Relaxed structures from a DFT study of B on O's site in HfSiO4 (I41/amd)

They can include metastable forms and reference structures, such as a clean host or a free molecule. Learned potentials proposed many of the starting structures, and made any amorphous part.

A periodic cell (BHf42O167Si42, charge +5), relaxed in r2SCAN:
252
Lattice="-13.1625 0 5.9708 -6.5812 -13.1625 0 3.2906 3.2906 14.927" pbc="T T T"
O -4.526 -8.231 0.332
Si -3.294 -4.954 0.764
O -6.916 -12.806 1.11
O -6.585 -10.325 1.112
O -9.479 -12.832 1.566
O -3.316 -6.162 1.844
O -3.243 -3.717 1.836
Si -6.626 -11.486 2.24
Si -6.577 -4.894 2.259
Hf -3.389 -1.762 2.381
O -5.379 -8.225 2.643
O -1.238 -1.736 2.569
O -7.8 -8.228 2.652
O -5.392 -1.623 2.663
O -11.858 -11.6 3.265
O -7.834 -11.489 3.305
O -7.799 -4.912 3.324
O -5.356 -4.911 3.328
Si -6.584 -8.231 3.739
Si -6.623 -1.646 3.744
Hf -3.296 -4.994 3.773
Hf -9.854 -4.926 3.75
Hf -9.866 -11.439 3.857
O -9.863 -6.998 4.142
O -3.298 -7.04 4.141
O -9.909 -2.847 4.146
O -3.284 -0.426 4.107
O -9.887 -9.415 4.157
O -3.326 -2.861 4.183
O -13.138 -9.514 4.785
O -6.571 -9.469 4.791
O -6.587 -7.015 4.812
O -6.596 -2.862 4.814
O -6.605 -0.434 4.82
O -0.054 -0.437 4.762
O -13.17 -7.105 4.854
Hf -6.571 -11.529 5.239
Si -9.878 -8.196 5.241
Hf -6.584 -4.938 5.239
Si -9.87 -1.622 5.205
Si -3.301 -1.616 5.248
Hf -13.173 -11.553 5.255
Hf -13.162 -5.104 5.263
O -15.259 -11.51 5.62
O -8.665 -4.926 5.636
O -4.507 -4.946 5.644
O -2.078 -4.937 5.643
O -17.716 -11.569 5.659
O -11.081 -11.511 5.653
O -8.659 -11.505 5.655
O -11.102 -4.937 5.662
O -11.155 -1.565 6.226
O -15.248 -8.257 6.311
O -11.095 -8.225 6.315
O -8.657 -8.222 6.303
O -4.516 -8.228 6.299
O -8.69 -1.66 6.319
O -4.517 -1.605 6.31
O -2.078 -1.62 6.308
Si -16.457 -11.533 6.716
Hf -13.168 -8.305 6.737
Hf -6.59 -8.218 6.708
Si -9.873 -4.932 6.724
Si -3.291 -4.917 6.724
Hf -6.579 -1.661 6.725
Si -9.872 -11.51 6.752
Hf -13.035 -1.931 6.786
O -13.174 -10.345 7.132
O -6.574 -10.303 7.118
O -13.169 -6.235 7.149
O -6.585 -6.148 7.129
O -13.169 -3.841 7.143
O -6.58 -3.72 7.128
O -6.598 0.407 7.137
O 0.004 0.43 7.109
O -16.477 -10.32 7.792
O -9.873 -10.293 7.814
O -9.866 -6.145 7.804
O -3.288 -6.129 7.808
O -9.905 -3.701 7.783
O -3.287 -3.698 7.8
O -9.87 0.404 7.778
O -3.288 0.433 7.812
Si -13.17 -11.549 8.228
Si -6.581 -11.518 8.196
Hf -16.451 -8.247 8.208
Hf -9.883 -8.222 8.214
Hf -3.299 -8.171 8.172
Si -6.58 -4.934 8.21
Hf -9.816 -1.653 8.226
Hf -3.284 -1.631 8.237
Si -13.171 -5.057 8.256
O -14.391 -8.264 8.631
O -11.959 -8.262 8.63
O -7.805 -8.213 8.606
O -5.361 -8.203 8.602
O -11.976 -1.687 8.592
O -7.787 -1.652 8.633
O -5.357 -1.644 8.626
O -1.186 -1.626 8.628
O -18.544 -11.612 9.212
O -14.392 -11.537 9.299
O -11.954 -11.531 9.303
O -14.395 -4.986 9.303
O -11.949 -4.973 9.301
O -7.798 -4.923 9.291
O -5.366 -4.925 9.294
O -1.207 1.639 9.285
O 1.223 1.653 9.281
Hf -16.442 -11.536 9.693
Hf -9.882 -11.513 9.711
Si -13.174 -8.251 9.712
Si -6.583 -8.2 9.661
Hf -9.868 -4.955 9.696
Hf -3.288 -4.899 9.696
Si -13.208 -1.676 9.688
Si -6.564 -1.64 9.711
Si 0.032 -1.625 9.711
O -16.477 -9.476 10.118
O -9.877 -9.45 10.123
O -9.898 -7.015 10.107
O -3.316 -6.965 10.148
O -9.87 -2.879 10.096
O -3.283 -2.837 10.129
O -9.883 -0.451 10.087
O -3.284 -0.413 10.121
O -6.579 -9.415 10.747
O -13.181 -9.458 10.799
O -13.173 -7.026 10.786
O -6.577 -7 10.771
O -13.197 -2.878 10.769
O -6.574 -2.853 10.793
O -6.577 -0.43 10.796
O 0.051 -0.418 10.815
Si -16.466 -8.255 11.192
Si -9.912 -8.227 11.182
Si -3.303 -8.197 11.19
Hf -13.16 -4.956 11.216
Hf -6.578 -4.901 11.18
Si -9.878 -1.663 11.163
Si -3.284 -1.617 11.208
Hf -6.581 1.642 11.212
Hf -0.013 1.659 11.152
O -17.673 -11.576 11.602
O -15.247 -11.572 11.623
O -8.639 -4.972 11.614
O -11.081 -4.948 11.604
O -4.514 -4.871 11.613
O -2.069 -4.868 11.609
O -2.062 1.631 11.605
O -4.503 1.655 11.627
O 2.029 1.817 11.664
O -11.098 -1.662 12.242
O -15.253 -8.231 12.275
O -11.105 -8.234 12.285
O -8.686 -8.198 12.256
O -4.476 -8.239 12.346
O -8.666 -1.661 12.251
O -4.5 -1.613 12.293
O -2.067 -1.61 12.29
Hf -6.665 -8.207 12.56
Hf -13.185 -8.226 12.684
Si -9.866 -4.973 12.675
Si -3.29 -4.789 12.658
Hf -0.013 -1.659 12.717
Hf -13.183 -1.65 12.689
Hf -6.568 -1.63 12.688
Si -9.88 1.595 12.697
Si -3.275 1.663 12.684
O -6.709 -10.237 13.049
O -13.174 -10.293 13.113
O -6.514 -6.199 13.15
O -13.16 -6.146 13.105
O -13.15 -3.708 13.107
O -6.59 -3.724 13.107
O -6.585 0.435 13.11
O 0.134 0.456 13.147
O -16.466 -10.305 13.742
O -3.283 -6.025 13.748
O -9.825 -10.288 13.774
O -9.874 -6.161 13.784
O -9.864 -3.75 13.754
O -3.297 -3.641 13.791
O -3.251 0.469 13.794
O -9.881 0.413 13.855
Hf -3.185 -7.915 14.066
Hf -9.876 -1.723 14.052
Si 0.034 1.731 14.11
Hf -9.925 -8.218 14.175
Si -13.157 -4.928 14.186
Si -6.57 -4.936 14.185
Hf -3.3 -1.59 14.195
Si -6.585 1.653 14.185
O -14.397 -8.207 14.597
O -11.955 -8.22 14.598
O -7.789 -8.192 14.565
O -11.901 -1.59 14.607
O -7.843 -1.594 14.602
O -5.387 -1.61 14.604
O -1.213 -1.621 14.608
O -5.28 -8.46 14.715
O 1.508 2.16 14.932
O -14.37 -4.927 15.269
O -11.933 -4.919 15.262
O -7.791 -4.939 15.265
O -5.355 -4.948 15.275
O -1.02 1.649 15.331
O -7.807 1.662 15.27
O -5.361 1.656 15.261
B -5.023 -9.685 15.571
Hf -9.873 1.811 15.596
Si -13.177 -8.205 15.668
Si -6.66 -8.129 15.662
Hf -9.873 -4.944 15.675
Hf -3.286 -4.835 15.717
Si -6.614 -1.613 15.674
Hf -3.306 1.663 15.657
O -9.873 -2.712 16.013
O -16.47 -9.379 16.051
O -9.837 -9.436 16.067
O -9.845 -7.004 16.099
O -3.297 -2.818 16.105
O -3.273 -0.39 16.1
O -6.586 -2.843 16.744
O -13.162 -9.42 16.752
O -13.151 -6.997 16.758
O -6.602 -7.029 16.79
O -13.146 -2.844 16.761
O -6.64 -0.411 16.773
O -9.879 -0.142 16.807
Si -9.829 -8.234 17.165
Hf -13.162 -4.914 17.163
Hf -6.586 -4.874 17.172
Hf -6.586 1.67 17.167
Si -9.873 -1.731 17.275
O -11.079 -4.926 17.573
O -8.659 -4.912 17.571
O -4.517 1.654 17.565
O -8.635 1.819 17.645
O -11.04 -8.238 18.246
Si -9.885 0.958 18.171
O -15.239 -8.204 18.254
O -11.092 -1.811 18.334
O -8.649 -1.814 18.324
Hf -13.097 -8.219 18.623
Si -9.87 -4.992 18.658
O -13.187 -6.164 19.077
O -13.171 -3.722 19.084
O -6.531 2.89 19.069
O -9.874 0.402 19.687
Si -13.172 -4.945 20.157
O -11.935 -1.66 20.606

A periodic cell (BHf42O167Si42, charge +4, atomic moments summing to 0.5 μB), relaxed in r2SCAN:
252
Lattice="-13.1625 0 5.9708 -6.5812 -13.1625 0 3.2906 3.2906 14.927" pbc="T T T"
O -4.503 -8.24 0.345
Si -3.276 -4.906 0.736
O -6.539 -10.405 1.149
O -9.832 -12.725 1.836
O -3.283 -6.125 1.814
O -3.265 -3.691 1.821
Si -6.666 -11.584 2.216
Si -6.571 -4.921 2.24
Hf -3.319 -1.628 2.241
O -7.777 -8.26 2.642
O -5.348 -8.247 2.646
O -1.125 -1.598 2.577
O -5.358 -1.629 2.661
O -11.956 -11.52 3.332
O -7.788 -4.936 3.314
O -5.352 -4.924 3.316
O -7.747 -11.496 3.384
Hf -9.911 -11.503 3.731
Si -6.566 -8.248 3.732
Hf -9.865 -4.961 3.7
Hf -3.28 -4.887 3.728
Si -6.582 -1.645 3.733
O -9.867 -9.461 4.145
O -9.86 -7.032 4.133
O -3.292 -6.935 4.135
O -9.878 -2.891 4.128
O -3.24 -2.822 4.126
O -3.242 -0.41 4.142
O -13.179 -9.466 4.823
O -6.515 -9.496 4.781
O -13.165 -7.04 4.812
O -6.575 -7.035 4.812
O -6.556 -2.864 4.81
O -6.576 -0.436 4.825
O -0.05 -0.386 4.86
Si -9.864 -8.244 5.223
Hf -13.157 -5 5.183
Hf -6.57 -4.944 5.212
Si -9.885 -1.685 5.199
Si -3.251 -1.624 5.225
Hf -13.186 -11.528 5.251
Hf -6.647 -11.492 5.36
O -11.11 -11.533 5.643
O -11.092 -4.998 5.623
O -8.647 -4.989 5.619
O -4.498 -4.898 5.634
O -2.063 -4.899 5.63
O -17.754 -11.571 5.688
O -15.29 -11.62 5.735
O -8.68 -11.507 5.664
O -11.083 -8.251 6.3
O -8.64 -8.26 6.295
O -15.244 -8.243 6.324
O -4.51 -8.168 6.314
O -11.076 -1.745 6.331
O -8.637 -1.705 6.274
O -4.474 -1.635 6.29
O -2.043 -1.642 6.309
Hf -13.209 -1.792 6.634
Si -9.905 -11.531 6.735
Hf -13.152 -8.245 6.721
Hf -6.579 -8.195 6.738
Si -9.866 -5.069 6.675
Si -3.28 -4.904 6.714
Hf -6.499 -1.653 6.685
Si -16.541 -11.548 6.751
O -13.174 -10.318 7.144
O -13.164 -6.163 7.117
O -6.577 -6.138 7.125
O -6.595 -3.706 7.13
O -6.591 -10.292 7.158
O -13.09 -3.718 7.165
O -6.574 0.409 7.153
O 0.015 0.453 7.168
O -9.887 -10.32 7.812
O -9.864 -6.228 7.799
O -3.285 -6.123 7.79
O -9.864 -3.842 7.763
O -3.279 -3.694 7.799
O -10.132 0.287 7.835
O -3.294 0.417 7.806
O -16.48 -10.373 7.873
Hf -9.682 -1.918 8.07
Si -13.132 -11.53 8.221
Hf -9.871 -8.273 8.22
Hf -16.445 -8.152 8.178
Hf -3.285 -8.192 8.219
Si -13.142 -4.976 8.217
Si -6.578 -4.924 8.21
Hf -3.267 -1.641 8.233
Si -6.571 -11.498 8.26
O -14.388 -8.233 8.632
O -11.953 -8.243 8.623
O -7.798 -8.223 8.625
O -5.367 -8.21 8.628
O -5.349 -1.65 8.607
O -7.78 -1.621 8.63
O -1.198 -1.635 8.637
O -11.877 -1.225 8.687
B -11.126 0 8.942
O -18.441 -11.924 9.149
O -14.373 -11.545 9.295
O -11.936 -11.512 9.312
O -11.918 -4.963 9.281
O -14.362 -4.935 9.282
O -7.805 -4.922 9.281
O -5.365 -4.921 9.291
O -1.213 1.653 9.316
O 1.228 1.669 9.325
Si -13.164 -8.232 9.709
Si -6.583 -8.217 9.709
Hf -9.859 -5.012 9.733
Hf -3.28 -4.912 9.696
Si -13.214 -1.576 9.75
Si -6.538 -1.634 9.707
Si 0.016 -1.635 9.725
Hf -3.27 1.641 9.721
Hf -16.277 -11.243 9.851
O -9.896 -2.79 10.034
O -9.87 -9.453 10.129
O -16.439 -9.317 10.143
O -9.874 -7.029 10.131
O -3.288 -6.983 10.103
O -3.283 -2.846 10.121
O -3.283 -0.42 10.125
O -10.157 -0.299 10.056
O -13.102 -2.846 10.71
O -13.182 -9.451 10.788
O -6.585 -9.428 10.796
O -13.152 -7.009 10.782
O -6.592 -6.997 10.785
O -6.578 -2.848 10.778
O -6.555 -0.406 10.767
O 0.019 -0.416 10.797
Si -9.877 -8.244 11.214
Si -3.291 -8.2 11.167
Si -16.451 -8.092 11.232
Hf -13.154 -4.947 11.191
Hf -6.567 -4.929 11.197
Si -9.942 -1.616 11.16
Si -3.284 -1.633 11.206
Hf -6.507 1.655 11.24
Hf 0.008 1.658 11.222
O -15.226 -11.461 11.642
O -17.657 -11.426 11.577
O -11.073 -4.917 11.596
O -8.655 -4.924 11.594
O -4.5 -4.907 11.609
O -2.063 -4.918 11.611
O -4.482 1.657 11.626
O -2.058 1.658 11.625
O 2.083 1.71 11.651
O -11.124 -1.631 12.25
O -8.681 -1.524 12.16
O -15.23 -8.164 12.286
O -11.091 -8.23 12.289
O -8.66 -8.222 12.289
O -4.503 -8.196 12.26
O -4.508 -1.629 12.277
O -2.072 -1.634 12.287
Si -16.475 -11.477 12.717
Hf -13.154 -8.215 12.709
Hf -6.609 -8.218 12.677
Si -9.863 -4.917 12.691
Si -3.281 -4.883 12.679
Hf -13.166 -1.649 12.739
Hf -6.579 -1.637 12.674
Hf 0.001 -1.645 12.691
Si -3.265 1.665 12.708
O -13.147 -10.294 13.113
O -6.582 -10.284 13.116
O -6.563 -6.151 13.105
O -13.151 -6.136 13.091
O -13.155 -3.709 13.082
O -6.591 -3.712 13.095
O -6.576 0.442 13.098
O 0.003 0.437 13.11
O -9.854 -3.682 13.743
O -16.464 -10.266 13.782
O -9.859 -10.284 13.787
O -9.865 -6.131 13.773
O -3.286 -6.105 13.769
O -3.28 -3.692 13.782
O -3.28 0.448 13.782
O -9.906 0.451 13.759
Hf -3.311 -8.122 14.052
Hf -9.873 -8.211 14.201
Si -13.153 -4.923 14.177
Si -6.577 -4.928 14.179
Hf -9.872 -1.624 14.179
Hf -3.288 -1.615 14.184
Si -6.583 1.651 14.191
Si -0.014 1.655 14.18
O -5.312 -8.255 14.625
O -14.375 -8.219 14.601
O -11.943 -8.217 14.604
O -7.775 -8.215 14.598
O -11.94 -1.636 14.598
O -7.803 -1.637 14.552
O -5.367 -1.642 14.583
O -1.203 -1.629 14.592
O -14.369 -4.921 15.256
O -11.938 -4.917 15.256
O -7.789 -4.934 15.264
O -5.352 -4.935 15.257
O -7.805 1.65 15.266
O -5.37 1.648 15.273
O -1.208 1.665 15.283
O 1.222 1.651 15.252
Si -13.16 -8.222 15.682
Si -6.563 -8.222 15.674
Hf -9.868 -4.928 15.675
Hf -3.292 -4.887 15.683
Si -6.591 -1.645 15.651
Hf -9.868 1.67 15.697
Hf -3.301 1.66 15.676
O -16.446 -9.423 16.086
O -9.881 -9.436 16.105
O -9.88 -7.006 16.102
O -3.277 -2.855 16.093
O -9.865 -2.848 16.071
O -9.869 -0.409 16.09
O -3.283 -0.418 16.088
O -6.586 -2.863 16.736
O -6.6 -0.434 16.737
O -13.161 -9.438 16.772
O -13.158 -7.013 16.77
O -6.557 -7.015 16.762
O -13.154 -2.855 16.766
Si -9.887 -8.221 17.182
Hf -13.155 -4.932 17.161
Hf -6.583 -4.937 17.161
Si -9.871 -1.638 17.156
Hf -6.581 1.635 17.157
O -8.652 -4.953 17.584
O -11.088 -4.947 17.58
O -4.51 1.648 17.589
O -8.651 1.691 17.614
O -15.246 -8.203 18.239
O -11.08 -1.655 18.248
O -8.659 -1.654 18.244
O -11.095 -8.232 18.287
Hf -13.159 -8.243 18.651
Si -9.874 -4.966 18.657
Si -9.864 1.695 18.689
O -13.165 -6.19 19.104
O -13.152 -3.731 19.081
O -6.604 2.85 19.096
O -9.885 0.434 19.74
O -9.853 2.875 19.861
Si -13.16 -4.951 20.152
O -11.92 -1.622 20.57

A periodic cell (BHf16O63Si16, charge -2, atomic moments summing to 0.5 μB), relaxed in r2SCAN:
96
Lattice="6.5812 -6.5812 5.9708 6.5812 6.5812 5.9708 -6.5812 -6.5812 5.9708" pbc="T T T"
O 1.285 -1.865 2.711
O -1.276 -1.849 2.705
Si 0.004 -1.612 3.665
Hf 3.264 1.647 3.751
O 3.277 -0.435 4.146
O 3.348 -2.875 4.165
O -0.001 -2.822 4.83
O 0.006 -0.395 4.764
Hf 0.003 -4.899 5.229
Si 3.303 -1.651 5.224
O -4.472 -4.907 5.616
O 4.483 -4.917 5.62
O 4.51 1.623 5.639
O -2.061 -4.947 5.668
O 2.069 -4.945 5.666
O 2.086 1.622 5.683
O 2.083 -1.652 6.288
O 4.507 -1.625 6.316
Hf 6.583 4.859 6.638
Si -3.298 -4.945 6.729
Si 3.304 -4.944 6.727
Hf 6.585 -1.657 6.716
Hf 0.003 -1.641 6.664
Si 3.31 1.625 6.738
O 0.003 -6.153 7.141
O 0.004 -3.722 7.135
O 6.574 2.777 7.109
O 6.572 -3.574 7.241
O 6.59 0.387 7.159
B 6.607 -6.285 7.252
O -3.324 -6.158 7.812
O 3.327 -6.156 7.813
O -3.292 -3.723 7.799
O 3.299 -3.722 7.798
O 3.328 0.408 7.808
O 3.291 2.841 7.808
Hf -3.318 -8.249 8.21
Hf 3.324 -8.246 8.211
Si 0.004 -4.941 8.217
Hf 3.302 -1.653 8.213
Si 6.583 1.613 8.225
Si 6.587 -4.836 8.302
O -1.216 -8.241 8.633
O 1.223 -8.24 8.634
O -1.223 -1.681 8.567
O 1.229 -1.677 8.571
O 5.353 -1.604 8.675
O 7.813 -1.612 8.672
O -1.226 -4.962 9.276
O 1.232 -4.962 9.277
O 5.367 1.633 9.309
O 7.802 1.643 9.302
O 5.357 -4.711 9.42
O 7.812 -4.697 9.424
Si 0.001 -1.701 9.632
Si 0.004 -8.263 9.716
Hf 3.321 -4.934 9.722
Si 6.584 -1.61 9.733
Hf 3.276 1.643 9.716
Hf 9.895 1.642 9.715
O 3.248 -9.456 10.133
O 3.307 -7.013 10.119
O 3.285 -2.862 10.115
O 9.89 -2.863 10.117
O 3.278 -0.434 10.131
O 9.885 -0.435 10.128
O 0.004 -2.95 10.665
O -0.006 -0.486 10.674
O 0.003 -9.451 10.811
O 0.001 -7.013 10.764
O 6.589 -0.386 10.8
O 6.58 -2.792 10.856
Si 3.285 -8.232 11.193
Hf 0.003 -4.965 11.193
Hf 6.585 -4.89 11.223
Si 3.302 -1.656 11.2
Si 9.865 -1.654 11.199
Hf 0.006 -11.633 11.314
O 2.075 -4.95 11.613
O 4.502 -4.959 11.653
O 2.081 -8.214 12.284
O 4.504 -8.23 12.259
O 2.099 -1.725 12.269
O 11.067 -1.713 12.27
O 4.518 -1.632 12.278
O 8.651 -1.636 12.279
Si 3.278 -4.955 12.708
Hf 6.584 -1.635 12.712
O 6.587 -6.166 13.088
O 6.587 -3.728 13.128
O 3.255 -6.174 13.775
O 3.3 -3.741 13.78
Hf 3.283 -8.233 14.182
Si 6.584 -4.967 14.197
O 5.336 -4.986 15.218
O 7.828 -4.986 15.227

A periodic cell (BHf16O63Si16, atomic moments summing to 0.7 μB), relaxed in r2SCAN:
96
Lattice="6.5812 -6.5812 5.9708 6.5812 6.5812 5.9708 -6.5812 -6.5812 5.9708" pbc="T T T"
O -1.237 -1.717 2.647
O 1.238 -1.717 2.648
Si 0 -1.625 3.695
Hf 3.291 1.657 3.748
O 3.282 -0.425 4.137
O 3.319 -2.87 4.15
O 0 -2.836 4.804
O -0.001 -0.388 4.762
Hf -0.001 -4.912 5.234
Si 3.295 -1.642 5.216
O -2.091 -4.935 5.643
O 2.09 -4.935 5.644
O 4.517 1.638 5.635
O -4.54 -4.959 5.66
O 4.54 -4.956 5.659
O 2.083 1.637 5.668
O 2.075 -1.637 6.285
O 4.509 -1.634 6.299
Hf 6.581 4.737 6.597
Si -3.308 -4.935 6.723
Si 3.308 -4.934 6.723
Hf 0 -1.636 6.681
Hf 6.581 -1.634 6.701
Si 3.307 1.641 6.726
O 0 -6.139 7.12
O 0 -3.71 7.123
O 6.582 -3.637 7.138
O 6.582 0.386 7.143
O 6.583 2.764 7.12
B 6.577 -6.313 7.331
O -3.354 -6.148 7.806
O 3.357 -6.148 7.806
O -3.29 -3.713 7.792
O 3.29 -3.712 7.791
O 3.315 0.426 7.804
O 3.305 2.861 7.801
Hf -3.298 -8.231 8.206
Hf 3.299 -8.231 8.205
Si 0 -4.928 8.203
Hf 3.295 -1.645 8.202
Si 6.581 1.586 8.231
Si 6.58 -4.728 8.332
O -1.221 -8.219 8.614
O 1.221 -8.218 8.615
O -1.222 -1.656 8.579
O 1.223 -1.655 8.579
O 5.36 -1.635 8.642
O 7.803 -1.634 8.641
O -1.223 -4.955 9.273
O 1.223 -4.955 9.273
O 5.363 1.634 9.302
O 7.799 1.634 9.302
O 5.343 -4.71 9.391
O 7.819 -4.713 9.39
Si 0 -1.659 9.644
Si 0 -8.239 9.686
Hf 3.291 -4.924 9.718
Si 6.581 -1.618 9.715
Hf 3.292 1.643 9.702
Hf 9.87 1.643 9.703
O 3.263 -9.451 10.121
O 3.3 -7.007 10.108
O 3.269 -2.855 10.112
O 9.892 -2.855 10.112
O 3.282 -0.421 10.114
O 9.882 -0.42 10.115
O 0.001 -2.92 10.685
O 0 -0.451 10.714
O 0 -9.451 10.763
O 0 -7.02 10.765
O 6.582 -2.806 10.833
O 6.581 -0.393 10.784
Hf 0 -11.53 11.146
Si 3.287 -8.223 11.187
Hf -0.001 -4.983 11.172
Hf 6.582 -4.895 11.235
Si 3.293 -1.639 11.188
Si 9.871 -1.639 11.188
O 2.064 -4.944 11.605
O 4.499 -4.943 11.638
O 2.072 -8.215 12.27
O 4.507 -8.218 12.257
O 2.07 -1.668 12.255
O 11.094 -1.671 12.254
O 4.502 -1.626 12.275
O 8.661 -1.625 12.276
Si 3.274 -4.941 12.696
Hf 6.582 -1.623 12.687
O 6.581 -6.152 13.092
O 6.582 -3.708 13.114
O 3.265 -6.155 13.774
O 3.275 -3.722 13.771
Hf 3.287 -8.226 14.175
Si 6.582 -4.942 14.174
O 5.355 -4.945 15.241
O 7.807 -4.946 15.241
